Relaxed structures: LaFCl2

A uniaxial stress strained LaFCl2 along [1-100]. Positive strain is tensile. Indices refer to the conventional cell of the ordered crystal (R3m). The atoms and the rest of the lattice relaxed, so that the only stress is the imposed one.

LaFCl2 (R3m), relaxed in vdW-DF2 (VASP):
{"group": "R3m", "cell": {"a": 4.265, "c": 19.279}, "sites": [["Cl", "3a", 0, 0, 0.5726], ["Cl", "3a", 0, 0, 0.7609], ["F", "3a", 0, 0, 0.3334], ["La", "3a", 0, 0, 0.9998]]}

LaFCl2 (R3m), relaxed in PBEsol+D3 (SIESTA) (doubtful: it relaxed to a cell whose proportions differ from the given one's by over 8%):
{"group": "R3m", "cell": {"a": 4.144, "c": 17.722}, "sites": [["Cl", "3a", 0, 0, 0.569], ["Cl", "3a", 0, 0, 0.7646], ["F", "3a", 0, 0, 0.3334], ["La", "3a", 0, 0, 0.9997]]}

LaFCl2 (R3m), +0.5% uniaxial strain along [1-100], relaxed in HSE06+D3 (VASP):
{"group": "Cm", "cell": {"a": 7.242, "b": 4.15, "c": 6.955, "beta": 110.2}, "sites": [["Cl", "2a", 0.2438, 0, 0.7292], ["Cl", "2a", 0.4233, 0, 0.2706], ["F", "2a", 0.1665, 0.5, 0.9999], ["La", "2a", 0.4996, 0.5, 0.0002]]}

LaFCl2 (R3m), +0.5% uniaxial strain along [1-100], relaxed in rev-vdW-DF2 (Quantum ESPRESSO):
{"group": "Cm", "cell": {"a": 7.261, "b": 4.162, "c": 6.792, "beta": 110.76}, "sites": [["Cl", "2a", 0.2409, 0, 0.7205], ["Cl", "2a", 0.4261, 0, 0.2791], ["F", "2a", 0.1666, 0.5, 0.9998], ["La", "2a", 0.4998, 0.5, 0.0005]]}

LaFCl2 (R3m), +0.5% uniaxial strain along [1-100], relaxed in r2SCAN+D3(BJ) (VASP):
{"group": "Cm", "cell": {"a": 7.246, "b": 4.153, "c": 6.772, "beta": 110.79}, "sites": [["Cl", "2a", 0.2408, 0, 0.7203], ["Cl", "2a", 0.4262, 0, 0.2792], ["F", "2a", 0.1665, 0.5, 0.9998], ["La", "2a", 0.4998, 0.5, 0.0005]]}

LaFCl2 (R3m), +0.5% uniaxial strain along [1-100], relaxed in vdW-DF2 (VASP):
{"group": "Cm", "cell": {"a": 7.424, "b": 4.255, "c": 6.874, "beta": 110.99}, "sites": [["Cl", "2a", 0.2399, 0, 0.7173], ["Cl", "2a", 0.4272, 0, 0.2823], ["F", "2a", 0.1665, 0.5, 0.9998], ["La", "2a", 0.4997, 0.5, 0.0006]]}

LaFCl2 (R3m), +0.5% uniaxial strain along [1-100], relaxed in PBEsol+D3 (SIESTA) (doubtful: it relaxed to a cell whose proportions differ from the given one's by over 8%):
{"group": "Cm", "cell": {"a": 7.213, "b": 4.135, "c": 6.364, "beta": 112.07}, "sites": [["Cl", "2a", 0.236, 0, 0.7063], ["Cl", "2a", 0.4306, 0, 0.2929], ["F", "2a", 0.1666, 0.5, 0.9999], ["La", "2a", 0.0001, 0, 0.0008]]}

LaFCl2 (R3m), +1% uniaxial strain along [1-100], relaxed in HSE06+D3 (VASP):
{"group": "Cm", "cell": {"a": 7.278, "b": 4.14, "c": 6.953, "beta": 110.19}, "sites": [["Cl", "2a", 0.2448, 0, 0.7294], ["Cl", "2a", 0.4232, 0, 0.2704], ["F", "2a", 0.1663, 0.5, 0.9999], ["La", "2a", 0.499, 0.5, 0.0002]]}

LaFCl2 (R3m), +1% uniaxial strain along [1-100], relaxed in rev-vdW-DF2 (Quantum ESPRESSO):
{"group": "Cm", "cell": {"a": 7.297, "b": 4.152, "c": 6.784, "beta": 110.79}, "sites": [["Cl", "2a", 0.2416, 0, 0.7205], ["Cl", "2a", 0.4258, 0, 0.2791], ["F", "2a", 0.1665, 0.5, 0.9998], ["La", "2a", 0.4994, 0.5, 0.0005]]}

LaFCl2 (R3m), +1% uniaxial strain along [1-100], relaxed in r2SCAN+D3(BJ) (VASP):
{"group": "Cm", "cell": {"a": 7.282, "b": 4.143, "c": 6.759, "beta": 110.83}, "sites": [["Cl", "2a", 0.2414, 0, 0.7201], ["Cl", "2a", 0.426, 0, 0.2795], ["F", "2a", 0.1664, 0.5, 0.9998], ["La", "2a", 0.4994, 0.5, 0.0005]]}

LaFCl2 (R3m), +1% uniaxial strain along [1-100], relaxed in vdW-DF2 (VASP):
{"group": "Cm", "cell": {"a": 7.461, "b": 4.244, "c": 6.867, "beta": 110.98}, "sites": [["Cl", "2a", 0.241, 0, 0.7173], ["Cl", "2a", 0.427, 0, 0.2822], ["F", "2a", 0.1663, 0.5, 0.9998], ["La", "2a", 0.499, 0.5, 0.0006]]}

LaFCl2 (R3m), +1% uniaxial strain along [1-100], relaxed in PBEsol+D3 (SIESTA) (doubtful: it relaxed to a cell whose proportions differ from the given one's by over 8%):
{"group": "Cm", "cell": {"a": 7.249, "b": 4.126, "c": 6.354, "beta": 112.12}, "sites": [["Cl", "2a", 0.2365, 0, 0.7062], ["Cl", "2a", 0.4302, 0, 0.2929], ["F", "2a", 0.1666, 0.5, 0.9999], ["La", "2a", 0.4999, 0.5, 0.0009]]}

LaFCl2 (R3m), +1.5% uniaxial strain along [1-100], relaxed in rev-vdW-DF2 (Quantum ESPRESSO):
{"group": "Cm", "cell": {"a": 7.334, "b": 4.142, "c": 6.775, "beta": 110.81}, "sites": [["Cl", "2a", 0.2424, 0, 0.7204], ["Cl", "2a", 0.4256, 0, 0.2792], ["F", "2a", 0.1664, 0.5, 0.9998], ["La", "2a", 0.499, 0.5, 0.0005]]}

LaFCl2 (R3m), +1.5% uniaxial strain along [1-100], relaxed in r2SCAN+D3(BJ) (VASP):
{"group": "Cm", "cell": {"a": 7.318, "b": 4.134, "c": 6.76, "beta": 110.85}, "sites": [["Cl", "2a", 0.2422, 0, 0.7204], ["Cl", "2a", 0.4258, 0, 0.2791], ["F", "2a", 0.1663, 0.5, 0.9998], ["La", "2a", 0.499, 0.5, 0.0005]]}

LaFCl2 (R3m), +1.5% uniaxial strain along [1-100], relaxed in vdW-DF2 (VASP):
{"group": "Cm", "cell": {"a": 7.498, "b": 4.234, "c": 6.856, "beta": 110.99}, "sites": [["Cl", "2a", 0.2417, 0, 0.7172], ["Cl", "2a", 0.4267, 0, 0.2823], ["F", "2a", 0.1662, 0.5, 0.9998], ["La", "2a", 0.4988, 0.5, 0.0006]]}

LaFCl2 (R3m), +1.5% uniaxial strain along [1-100], relaxed in PBEsol+D3 (SIESTA) (doubtful: it relaxed to a cell whose proportions differ from the given one's by over 8%):
{"group": "Cm", "cell": {"a": 7.285, "b": 4.117, "c": 6.344, "beta": 112.2}, "sites": [["Cl", "2a", 0.237, 0, 0.706], ["Cl", "2a", 0.43, 0, 0.2931], ["F", "2a", 0.1665, 0.5, 0.9999], ["La", "2a", 0.4998, 0.5, 0.0009]]}

LaFCl2 (R3m), +1.5% uniaxial strain along [1-100], other dimensions held, relaxed in HSE06+D3 (VASP):
{"group": "Cm", "cell": {"a": 7.314, "b": 4.16, "c": 6.981, "beta": 110.44}, "sites": [["Cl", "2a", 0.2444, 0, 0.7311], ["Cl", "2a", 0.4234, 0, 0.2686], ["F", "2a", 0.1662, 0.5, 0.9998], ["La", "2a", 0.4993, 0.5, 0.0004]]}

LaFCl2 (R3m), +1.5% uniaxial strain along [1-100], other dimensions held, relaxed in rev-vdW-DF2 (Quantum ESPRESSO):
{"group": "Cm", "cell": {"a": 7.334, "b": 4.171, "c": 6.813, "beta": 111.03}, "sites": [["Cl", "2a", 0.2414, 0, 0.7222], ["Cl", "2a", 0.4261, 0, 0.2774], ["F", "2a", 0.1664, 0.5, 0.9998], ["La", "2a", 0.4994, 0.5, 0.0005]]}

LaFCl2 (R3m), +1.5% uniaxial strain along [1-100], other dimensions held, relaxed in r2SCAN+D3(BJ) (VASP):
{"group": "Cm", "cell": {"a": 7.318, "b": 4.162, "c": 6.795, "beta": 111.04}, "sites": [["Cl", "2a", 0.2414, 0, 0.7221], ["Cl", "2a", 0.4261, 0, 0.2774], ["F", "2a", 0.1664, 0.5, 0.9998], ["La", "2a", 0.4994, 0.5, 0.0005]]}

LaFCl2 (R3m), +1.5% uniaxial strain along [1-100], other dimensions held, relaxed in vdW-DF2 (VASP):
{"group": "Cm", "cell": {"a": 7.498, "b": 4.265, "c": 6.895, "beta": 111.25}, "sites": [["Cl", "2a", 0.2405, 0, 0.7188], ["Cl", "2a", 0.4273, 0, 0.2806], ["F", "2a", 0.1663, 0.5, 0.9999], ["La", "2a", 0.4992, 0.5, 0.0006]]}

LaFCl2 (R3m), +1.5% uniaxial strain along [1-100], other dimensions held, relaxed in PBEsol+D3 (SIESTA) (doubtful: it relaxed to a cell whose proportions differ from the given one's by over 8%):
{"group": "Cm", "cell": {"a": 7.285, "b": 4.144, "c": 6.387, "beta": 112.35}, "sites": [["Cl", "2a", 0.2365, 0, 0.7079], ["Cl", "2a", 0.4303, 0, 0.2912], ["F", "2a", 0.1665, 0.5, 0.9999], ["La", "2a", 0, 0, 0.0008]]}
